Relaxed structures: Na2Se3

Films of Na2Se3 with (110) faces were cut to different thicknesses. Each has the bulk's composition, and bare surfaces. The in-plane lattice was held at the bulk's, and all atoms relaxed.

The (110) surface of Na2Se3 (Cmc21), 5.8 Å film, relaxed in PBEsol (GPAW):
10
Lattice="5.9788 0 0 0 6.845 0 0 0 17.7252" pbc="T T F"
Se 1.164 3.821 6.517
Na 4.113 4.246 6.639
Se 5.856 2.116 7.64
Se 3.78 6.75 8.1
Na 0.7 5.923 8.504
Na 2.345 2.5 9.221
Se 5.244 3.328 9.625
Se 3.169 5.538 10.085
Na 4.911 0.824 11.086
Se 1.881 0.398 11.208

The (110) surface of Na2Se3 (Cmc21), 11.6 Å film, relaxed in PBEsol (GPAW):
20
Lattice="5.9788 0 0 0 6.845 0 0 0 23.5068" pbc="T T F"
Se 0.966 3.984 6.281
Na 3.897 4.349 6.633
Se 5.862 2.251 7.508
Se 3.691 6.839 8.2
Na 0.589 5.99 8.378
Na 2.159 2.41 9.468
Se 5.167 3.347 9.532
Se 3.077 5.34 10.021
Na 4.51 0.949 11.191
Se 1.489 6.83 11.18
Se 3.079 3.408 12.327
Na 0.058 4.372 12.316
Se 1.492 1.918 13.485
Na 2.409 5.832 14.039
Se 5.38 6.77 13.975
Na 3.979 2.568 15.129
Se 0.877 3.416 15.306
Se 4.685 5.673 15.999
Na 0.671 0.926 16.873
Se 3.602 0.561 17.225

The (110) surface of Na2Se3 (Cmc21), 17.3 Å film, relaxed in PBEsol (GPAW):
30
Lattice="5.9788 0 0 0 6.845 0 0 0 29.2883" pbc="T T F"
Se 0.943 4.021 6.268
Na 3.874 4.387 6.622
Se 5.839 2.289 7.497
Se 3.68 0.031 8.194
Na 0.573 6.027 8.36
Na 2.14 2.435 9.462
Se 5.143 3.375 9.526
Se 3.066 5.375 10.014
Na 4.498 0.978 11.216
Se 1.456 6.843 11.164
Se 3.038 3.435 12.29
Na 5.958 4.444 12.305
Se 1.441 1.945 13.406
Se 5.288 6.83 14.025
Na 2.29 5.886 14.081
Na 3.801 2.463 15.208
Se 0.803 3.407 15.264
Se 4.65 5.368 15.883
Se 3.053 0.012 16.998
Na 0.133 1.022 16.984
Se 4.635 3.42 18.125
Na 1.593 4.4 18.072
Se 3.025 1.953 19.274
Na 3.951 5.857 19.826
Se 0.948 6.797 19.763
Na 5.518 2.604 20.929
Se 2.411 3.454 21.095
Se 0.252 5.711 21.792
Na 2.217 0.965 22.666
Se 5.148 0.598 23.021
